Relaxed structures: Nb4GeSe8

Sheets with different numbers of (100) layers were taken from layered Nb4GeSe8, stacked as in the bulk. Indices refer to the conventional cell of the ordered crystal (C2/m). Each sheet stands free in vacuum, and its atoms and in-plane lattice relaxed.

Nb4GeSe8 (C2/m), relaxed in r2SCAN+rVV10:
{"group": "C2/m", "cell": {"a": 27.384, "b": 3.492, "c": 6.026, "beta": 102.65}, "sites": [["Ge", "2a", 0, 0, 0], ["Nb", "4i", 0.1324, 0.5, 0.6243], ["Nb", "4i", 0.1331, 0, 0.147], ["Se", "4i", 0.0684, 0, 0.4093], ["Se", "4i", 0.071, 0.5, 0.9041], ["Se", "4i", 0.1927, 0.5, 0.0265], ["Se", "4i", 0.1949, 0, 0.5319]]}

Nb4GeSe8 (C2/m), relaxed in rVV10:
{"group": "C2/m", "cell": {"a": 27.731, "b": 3.544, "c": 6.111, "beta": 102.6}, "sites": [["Ge", "2a", 0, 0, 0], ["Nb", "4i", 0.1337, 0.5, 0.6248], ["Nb", "4i", 0.1341, 0, 0.1481], ["Se", "4i", 0.0693, 0, 0.4118], ["Se", "4i", 0.0722, 0.5, 0.9041], ["Se", "4i", 0.194, 0.5, 0.0275], ["Se", "4i", 0.1963, 0, 0.5325]]}

A sheet of Nb4GeSe8 (C2/m), 1 layer, relaxed in r2SCAN+rVV10:
13
Lattice="6.0265 0 0 0 3.489 0 0 0 23.6311" pbc="T T F"
Se 3.99 0 6.598
Se 0.995 1.744 6.66
Nb 5.935 0 8.259
Nb 3.06 1.744 8.277
Se 1.004 1.744 9.912
Se 3.97 0 9.983
Ge 0 0 11.816
Se 2.056 0 13.648
Se 5.022 1.744 13.719
Nb 0.091 0 15.372
Nb 2.966 1.744 15.354
Se 2.036 0 17.034
Se 5.031 1.744 16.971

A sheet of Nb4GeSe8 (C2/m), 1 layer, relaxed in rVV10:
13
Lattice="6.1085 0 0 0 3.5401 0 0 0 23.6311" pbc="T T F"
Se 4.049 0 6.489
Se 1.008 1.77 6.558
Nb 6.018 0 8.186
Nb 3.106 1.77 8.196
Se 4.016 0 9.935
Se 1.027 1.77 9.858
Ge 0 0 11.816
Se 2.092 0 13.696
Se 5.082 1.77 13.774
Nb 0.09 0 15.445
Nb 3.003 1.77 15.436
Se 2.059 0 17.142
Se 5.101 1.77 17.073

A sheet of Nb4GeSe8 (C2/m), 2 layers, relaxed in r2SCAN+rVV10:
26
Lattice="6.0284 0.0004 0 0.0002 3.4901 0 0 0 37.1687" pbc="T T F"
Se 4.023 3.489 6.693
Se 1.026 1.743 6.756
Nb 3.092 1.744 8.372
Nb 5.969 3.489 8.354
Se 1.035 1.743 10.009
Se 4.001 3.489 10.077
Ge 0.027 3.489 11.906
Se 2.077 3.489 13.74
Se 5.044 1.744 13.807
Nb 2.99 1.744 15.45
Nb 0.107 3.489 15.467
Se 5.052 1.744 17.058
Se 2.056 3.489 17.117
Se 4.02 0.001 20.111
Se 0.988 1.746 20.052
Nb 0.054 0.001 21.719
Nb 2.937 1.747 21.702
Se 4.029 0.001 23.362
Se 0.967 1.746 23.428
Ge 3.018 1.747 25.262
Se 5.072 1.747 27.092
Se 2.009 0.002 27.16
Nb 5.981 0.002 28.796
Nb 3.104 1.747 28.814
Se 2.018 0.002 30.413
Se 5.05 1.747 30.475

A sheet of Nb4GeSe8 (C2/m), 2 layers, relaxed in rVV10:
26
Lattice="6.1108 0 0 0 3.5417 0 0 0 37.1687" pbc="T T F"
Se 4.06 3.541 6.49
Se 1.017 1.77 6.559
Nb 3.116 1.77 8.196
Nb 6.03 3.541 8.186
Se 1.037 1.77 9.858
Se 4.026 3.541 9.935
Ge 0.01 3.541 11.81
Se 2.102 3.541 13.692
Se 5.094 1.77 13.769
Nb 3.015 1.77 15.436
Nb 0.099 3.541 15.446
Se 5.112 1.77 17.067
Se 2.072 3.541 17.131
Se 1.014 1.771 20.038
Se 4.085 0.001 20.102
Nb 0.071 0.001 21.733
Nb 2.987 1.771 21.722
Se 4.102 0.001 23.399
Se 0.983 1.771 23.477
Ge 3.076 1.772 25.359
Se 5.17 1.772 27.234
Se 2.049 0.001 27.311
Nb 6.08 0.001 28.973
Nb 3.167 1.772 28.982
Se 2.068 0.001 30.609
Se 5.137 1.772 30.678
